ZrNb2Co4Ge4 (Immm)

ZrNb2Co4Ge4 was built from Hf3Co4Ge4 (Immm) by replacing Hf by Nb, then replacing 33.3% of the Nb by Zr in an ordered pattern.

How was it computed?
Structure relaxed by r2SCAN in our DFT code. Relaxed separately: the hybrid HSE06 (our DFT code), PBEsol (our DFT code) and the machine-learned potential SevenNet-0.

Computing times, on virtual CPUs of a shared AMD EPYC server
Method | k-points | One run
r2SCAN (our DFT code) | 8×8×8 | 1.7 min on 1 CPU
r2SCAN (GPAW) | 8×8×8 | not given
PBEsol (our DFT code) | 8×8×8 | 64 s on 1 CPU
r2SCAN (our DFT code, second run) | 8×8×8 | 87 s on 1 CPU
HISS (our DFT code) | 8×8×8 | 92 s on 16 CPUs
HSE06 (our DFT code) | 8×8×8 | 51 s on 16 CPUs
SevenNet-0 | n/a | under 1 s on 1 CPU
One run is the wall time to compute the 11-atom cell from scratch, at fixed geometry with those k-points, plus any analysis of its bands, orbitals and charges, which differs between methods.

The properties listed below are for a state with no moment on Co. HSE06 tends to make a metal's bands too wide and its moments too large, so a GGA is often nearer to measurement. The density of states is a broadened average over interpolated bands, and can be 20% or more from the value at the Fermi level itself.

Where are the atoms?
data_ZrNb2Co4Ge4
_symmetry_space_group_name_H-M 'Immm'
_symmetry_Int_Tables_number 71
_cell_length_a 3.761
_cell_length_b 6.565
_cell_length_c 12.546
_cell_angle_alpha 90
_cell_angle_beta 90
_cell_angle_gamma 90
loop_
_atom_site_label
_atom_site_fract_x
_atom_site_fract_y
_atom_site_fract_z
Co1 0 0.2966 0.3214
Ge1 0 0.1963 0.5
Ge2 0 0 0.2155
Zr1 0 0 0
Nb1 0 0.5 0.1275

What is known of its stability?
At 0 K, PBEsol finds no imaginary vibration at the zone centre. Its r2SCAN energy of mixing from Nb3Co4Ge4 and Zr3Co4Ge4 in the Immm structure is −17 meV/atom.

What does the calculation predict?
Property | r2SCAN | HSE06 | PBEsol | SevenNet-0
Formation energy (eV/atom) | −0.409 | −0.301 | −0.545 | −0.494
Volume per atom (Å³) | 14.08 | 13.88 | 13.88 | 14.50
Bulk modulus (GPa) | n/a | n/a | 202 | 166
Density of states within 0.4 eV of E_F (states/eV per atom) | 0.63 | 0.37 | 0.70 | n/a
Shear modulus (GPa) | n/a | n/a | 95 | 43
Debye temperature from elasticity (K) | n/a | n/a | 456 | 313

It has no band gap in r2SCAN. It has none in HISS or HSE06 either.